Relaxed structures: La2YAg

In La2YAg, every Y atom was replaced by Sc, Nd, Gd or Dy. Each began in the structure of La2YAg, and the atoms and the lattice relaxed within its symmetry.

La2YAg (I4/mmm), relaxed in r2SCAN:
{"group": "I4/mmm", "cell": {"a": 5.325, "c": 17.386}, "sites": [["Ag", "4d", 0, 0.5, 0.25], ["La", "4c", 0, 0.5, 0], ["La", "4e", 0, 0, 0.1356], ["Y", "4e", 0, 0, 0.3412]]}

La2ScAg (I4/mmm), relaxed in r2SCAN:
{"group": "I4/mmm", "cell": {"a": 5.192, "c": 16.939}, "sites": [["Ag", "4d", 0, 0.5, 0.25], ["La", "4c", 0, 0.5, 0], ["La", "4e", 0, 0, 0.1375], ["Sc", "4e", 0, 0, 0.3415]]}

La2GdAg (I4/mmm), spin-polarized, relaxed in r2SCAN:
{"group": "I4/mmm", "cell": {"a": 5.309, "c": 17.691}, "sites": [["Ag", "4d", 0, 0.5, 0.25], ["Gd", "4e", 0, 0, 0.3506], ["La", "4c", 0, 0.5, 0], ["La", "4e", 0, 0, 0.143]]}

La2DyAg (I4/mmm), spin-polarized, relaxed in r2SCAN:
{"group": "I4/mmm", "cell": {"a": 5.337, "c": 17.471}, "sites": [["Ag", "4d", 0, 0.5, 0.25], ["Dy", "4e", 0, 0, 0.3423], ["La", "4c", 0, 0.5, 0], ["La", "4e", 0, 0, 0.1379]]}

La2ScAg (I4/mmm), held on the lattice of La2YAg, relaxed in PBEsol:
{"group": "I4/mmm", "cell": {"a": 5.22, "c": 16.932}, "sites": [["Ag", "4d", 0, 0.5, 0.25], ["La", "4c", 0, 0.5, 0], ["La", "4e", 0, 0, 0.1406], ["Sc", "4e", 0, 0, 0.3438]]}

La2ScAg (I4/mmm), held on the lattice of La2YAg, relaxed in r2SCAN:
{"group": "I4/mmm", "cell": {"a": 5.325, "c": 17.39}, "sites": [["Ag", "4d", 0, 0.5, 0.25], ["La", "4c", 0, 0.5, 0], ["La", "4e", 0, 0, 0.141], ["Sc", "4e", 0, 0, 0.3407]]}
